Crystal record: Pt2LiZn (P4/mmm)

This crystal was modelled from Pt2CdZn (P4/mmm) by replacing Cd by Li.

How was it computed?
Structure relaxed by PBE in our DFT code. Relaxed separately: the machine-learned potential PET-OMAD-S, r2SCAN (our DFT code) and LDA (GPAW).

Computing times, on virtual CPUs of a shared Intel Xeon (Granite Rapids) server
Method | k-points | One run
PBE (our DFT code) | 13×13×5 | 23 s on 1 CPU
LDA (GPAW) | 13×13×5 | not given
r2SCAN (our DFT code) | 13×13×5 | 25 s on 1 CPU
PET-OMAD-S | n/a | under 1 s on 1 CPU
One run is the wall time to compute the 4-atom cell from scratch, at fixed geometry with those k-points, plus any analysis of its bands, orbitals and charges, which differs between methods.

The cell's proportions changed by 27% as it relaxed. The density of states is a broadened average over interpolated bands, and can be 20% or more from the value at the Fermi level itself. The Fermi velocity is from interpolated bands, which at times puts it 10 to 20% too low.

Where are the atoms?
The crystal is tetragonal (P4/mmm). Its primitive cell in extended XYZ format, in Å:
4
Lattice="3.0345 0 0 0 3.0345 0 0 0 5.9597" pbc="T T T"
Zn 0 0 0
Li 0 0 2.98
Pt 1.517 1.517 1.532
Pt 1.517 1.517 4.427

What does the calculation predict?
Property | PBE | PET-OMAD-S | r2SCAN | LDA
Formation energy (eV/atom) | −0.554 | −0.527 | −0.605 | n/a
Volume per atom (Å³) | 13.72 | 13.12 | 13.31 | 12.77
Bulk modulus (GPa) | 137 | 149 | n/a | n/a
Density of states at E_F (states/eV per atom) | 0.25 | n/a | 0.23 | 0.23
Shear modulus (GPa) | 54 | 58 | n/a | n/a
Debye temperature from elasticity (K) | 275 | 281 | n/a | n/a
Highest phonon at Γ (cm⁻¹) | 442 | 461 | 458 | n/a
Mean Fermi velocity (10⁵ m/s) | 8.0 | n/a | 8.6 | 8.4

It has no band gap in PBE, and the states at the Fermi level are mainly Pt d.

What is known of its stability?
At 0 K, PBE finds no imaginary vibration at the zone centre.